Mg3La4Sn (R-3m)

This crystal was derived from Mg3Y4Sn (R-3m) by replacing Y by La.

Structure relaxed by r2SCAN in the program VASP. Also run on that structure: the hybrid HSE06 (VASP). Relaxed separately: PBEsol (VASP) and the machine-learned potential MACE-MPA-0.

Computing times, on virtual CPUs of a shared Intel Xeon server
Method | k-points | One run
r2SCAN (VASP) | 8×8×8 | 3.4 min on 8 CPUs
PBEsol (VASP) | 8×8×8 | 70 s on 12 CPUs
MS-PBEl (VASP) | 8×8×8 | 2.6 min on 6 CPUs
SCAN (VASP) | 8×8×8 | 15 min on 2 CPUs
HSE06 (VASP) | 6×6×6 | 12 min on 16 CPUs
N12-SX (VASP) | 6×6×6 | 19 min on 16 CPUs
MACE-MPA-0 | n/a | under 1 s on 1 CPU
One run is the wall time to compute the 8-atom cell from scratch, at fixed geometry with those k-points, plus any analysis of its bands, orbitals and charges, which differs between methods. HSE06 (VASP) takes its exact exchange from every second k-point along each axis. N12-SX (VASP) takes its exact exchange from every second k-point along each axis.

HSE06 tends to make a metal's bands too wide and its moments too large, so a GGA is often nearer to measurement. The density of states is a broadened average over interpolated bands, and can be 20% or more from the value at the Fermi level itself.

Formation energy (eV/atom): r2SCAN gives −0.335, PBEsol gives −0.288, MACE-MPA-0 gives −0.300
Volume per atom (Å³): r2SCAN gives 31.20, PBEsol gives 29.58, MACE-MPA-0 gives 30.78
Bulk modulus (GPa): MACE-MPA-0 gives 40
Density of states at E_F (states/eV per atom): r2SCAN gives 0.95, HSE06 gives 0.70, PBEsol gives 0.98

It has no band gap in r2SCAN, and the states at the Fermi level are mainly La d. It has none in HSE06 or N12-SX either.

At 0 K, MACE-MPA-0 finds no imaginary vibration in a supercell of 32 atoms.

{"space_group": "R-3m (No. 166, hexagonal axes)", "abc_angstrom": [5.604, 5.604, 27.533], "angles": [90, 90, 120], "sites": [["Mg", "3a", 0, 0, 0], ["Mg", "6c", 0, 0, 0.2553], ["La", "6c", 0, 0, 0.1265], ["La", "6c", 0, 0, 0.3769], ["Sn", "3b", 0, 0, 0.5]]}